Relaxed structures: AlB6N6P

In AlB6N6P, every P atom was replaced by As or Sb. Each began in the structure of AlB6N6P, and the atoms and the lattice relaxed within its symmetry.

AlB6N6P (Fmm2), unstable to distortion according to a learned potential, relaxed in LDA (SIESTA):
{"group": "Fmm2", "cell": {"a": 2.644, "b": 6.464, "c": 33.187}, "sites": [["Al", "4a", 0, 0, 0.8602], ["B", "4a", 0, 0, 0.0005], ["B", "4a", 0, 0, 0.1293], ["B", "4a", 0, 0, 0.2852], ["B", "4a", 0, 0, 0.4358], ["B", "4a", 0, 0, 0.565], ["B", "4a", 0, 0, 0.7212], ["N", "4a", 0, 0, 0.086], ["N", "4a", 0, 0, 0.2413], ["N", "4a", 0, 0, 0.3926], ["N", "4a", 0, 0, 0.5216], ["N", "4a", 0, 0, 0.806], ["N", "4a", 0, 0, 0.957], ["P", "4a", 0, 0, 0.665]]}

AlB6N6As (Fmm2), unstable to distortion according to a learned potential, relaxed in LDA (SIESTA):
{"group": "Fmm2", "cell": {"a": 2.651, "b": 6.535, "c": 33.585}, "sites": [["Al", "4a", 0, 0, 0.8609], ["As", "4a", 0, 0, 0.6658], ["B", "4a", 0, 0, 0.1266], ["B", "4a", 0, 0, 0.2868], ["B", "4a", 0, 0, 0.4355], ["B", "4a", 0, 0, 0.5632], ["B", "4a", 0, 0, 0.7238], ["B", "4a", 0, 0, 0.9994], ["N", "4a", 0, 0, 0.0841], ["N", "4a", 0, 0, 0.2434], ["N", "4a", 0, 0, 0.3929], ["N", "4a", 0, 0, 0.5203], ["N", "4a", 0, 0, 0.8073], ["N", "4a", 0, 0, 0.9566]]}

AlB6N6Sb (Fmm2), unstable to distortion according to a learned potential, relaxed in LDA (SIESTA):
{"group": "Fmm2", "cell": {"a": 2.608, "b": 6.197, "c": 38.268}, "sites": [["Al", "4a", 0, 0, 0.1333], ["B", "4a", 0, 0, 0.0111], ["B", "4a", 0, 0, 0.2547], ["B", "4a", 0, 0, 0.455], ["B", "4a", 0, 0, 0.5674], ["B", "4a", 0, 0, 0.6984], ["B", "4a", 0, 0, 0.8993], ["N", "4a", 0, 0, 0.0488], ["N", "4a", 0, 0, 0.1801], ["N", "4a", 0, 0, 0.4927], ["N", "4a", 0, 0, 0.6049], ["N", "4a", 0, 0, 0.7365], ["N", "4a", 0, 0, 0.9365], ["Sb", "4a", 0, 0, 0.3146]]}
